Relaxed structures: C6Cl2N4S2

In C6Cl2N4S2 at 6 GPa, every Cl atom was replaced by F, Br or I. Each began in the structure of C6Cl2N4S2, and the atoms and the lattice relaxed at 6 GPa within its symmetry.

C6F2N4S2 (P21/c), at 6 GPa, relaxed in HSE06+D3 (VASP):
{"group": "P2_1/c", "cell": {"a": 3.37, "b": 7.257, "c": 13.334, "beta": 102.75}, "sites": [["C", "4e", 0.3031, 0.5758, 0.9023], ["C", "4e", 0.3265, 0.6718, 0.9926], ["C", "4e", 0.4802, 0.0963, 0.4086], ["F", "4e", 0.1061, 0.6469, 0.8137], ["N", "4e", 0.177, 0.6594, 0.5009], ["N", "4e", 0.4982, 0.2127, 0.3313], ["S", "4e", 0.2788, 0.6076, 0.619]]}

C6F2N4S2 (P21/c), at 6 GPa, relaxed in rVV10 (our DFT code):
{"group": "P2_1/c", "cell": {"a": 3.342, "b": 7.307, "c": 13.303, "beta": 102.21}, "sites": [["C", "4e", 0.3014, 0.5753, 0.9019], ["C", "4e", 0.3262, 0.6728, 0.9928], ["C", "4e", 0.4792, 0.0974, 0.4074], ["F", "4e", 0.0958, 0.6465, 0.8127], ["N", "4e", 0.174, 0.6583, 0.4997], ["N", "4e", 0.4956, 0.2126, 0.3288], ["S", "4e", 0.2774, 0.6024, 0.621]]}

C6F2N4S2 (P21/c), at 6 GPa, relaxed in r2SCAN+D3(BJ) (our DFT code):
{"group": "P2_1/c", "cell": {"a": 3.312, "b": 7.284, "c": 13.315, "beta": 102.43}, "sites": [["C", "4e", 0.3026, 0.5767, 0.9022], ["C", "4e", 0.3269, 0.6722, 0.993], ["C", "4e", 0.4799, 0.0958, 0.4079], ["F", "4e", 0.1028, 0.6484, 0.8143], ["N", "4e", 0.1762, 0.6592, 0.5007], ["N", "4e", 0.498, 0.2103, 0.3298], ["S", "4e", 0.278, 0.6065, 0.6205]]}

C6Br2N4S2 (P21/c), at 6 GPa, relaxed in HSE06+D3 (VASP):
{"group": "P2_1/c", "cell": {"a": 3.502, "b": 7.17, "c": 15.112, "beta": 101.78}, "sites": [["Br", "4e", 0.023, 0.6688, 0.8054], ["C", "4e", 0.2926, 0.5723, 0.913], ["C", "4e", 0.3291, 0.6721, 0.9928], ["C", "4e", 0.4656, 0.1021, 0.421], ["N", "4e", 0.18, 0.658, 0.5], ["N", "4e", 0.4701, 0.2257, 0.3544], ["S", "4e", 0.2961, 0.5972, 0.6025]]}

C6Br2N4S2 (P21/c), at 6 GPa, relaxed in rVV10 (our DFT code):
{"group": "P2_1/c", "cell": {"a": 3.471, "b": 7.211, "c": 15.135, "beta": 101.38}, "sites": [["Br", "4e", 0.0163, 0.6702, 0.8036], ["C", "4e", 0.2919, 0.5723, 0.9128], ["C", "4e", 0.3284, 0.6732, 0.9927], ["C", "4e", 0.4649, 0.103, 0.4204], ["N", "4e", 0.1763, 0.6567, 0.4988], ["N", "4e", 0.4682, 0.2258, 0.353], ["S", "4e", 0.2928, 0.5915, 0.6037]]}

C6Br2N4S2 (P21/c), at 6 GPa, relaxed in r2SCAN+D3(BJ) (our DFT code):
{"group": "P2_1/c", "cell": {"a": 3.449, "b": 7.195, "c": 15.128, "beta": 101.53}, "sites": [["Br", "4e", 0.0243, 0.6708, 0.8051], ["C", "4e", 0.2947, 0.5735, 0.913], ["C", "4e", 0.3287, 0.6728, 0.9929], ["C", "4e", 0.4679, 0.1012, 0.4206], ["N", "4e", 0.1784, 0.6576, 0.4997], ["N", "4e", 0.4747, 0.2224, 0.3535], ["S", "4e", 0.2916, 0.5966, 0.6035]]}

C6I2N4S2 (P21/c), at 6 GPa, relaxed in HSE06+D3 (VASP):
{"group": "P2_1/c", "cell": {"a": 3.653, "b": 7.141, "c": 15.623, "beta": 101.43}, "sites": [["C", "4e", 0.2855, 0.5668, 0.916], ["C", "4e", 0.3278, 0.671, 0.9923], ["C", "4e", 0.4599, 0.1065, 0.425], ["I", "4e", 0.0069, 0.1675, 0.6993], ["N", "4e", 0.1788, 0.6593, 0.4989], ["N", "4e", 0.4601, 0.2341, 0.3617], ["S", "4e", 0.3002, 0.5926, 0.5968]]}

C6I2N4S2 (P21/c), at 6 GPa, relaxed in rVV10 (our DFT code):
{"group": "P2_1/c", "cell": {"a": 3.626, "b": 7.185, "c": 15.663, "beta": 101.07}, "sites": [["C", "4e", 0.2821, 0.5656, 0.916], ["C", "4e", 0.3255, 0.6718, 0.9921], ["C", "4e", 0.4579, 0.1081, 0.4247], ["I", "4e", 0.0151, 0.1672, 0.7014], ["N", "4e", 0.173, 0.6584, 0.4975], ["N", "4e", 0.4564, 0.2351, 0.3609], ["S", "4e", 0.2963, 0.5863, 0.5975]]}
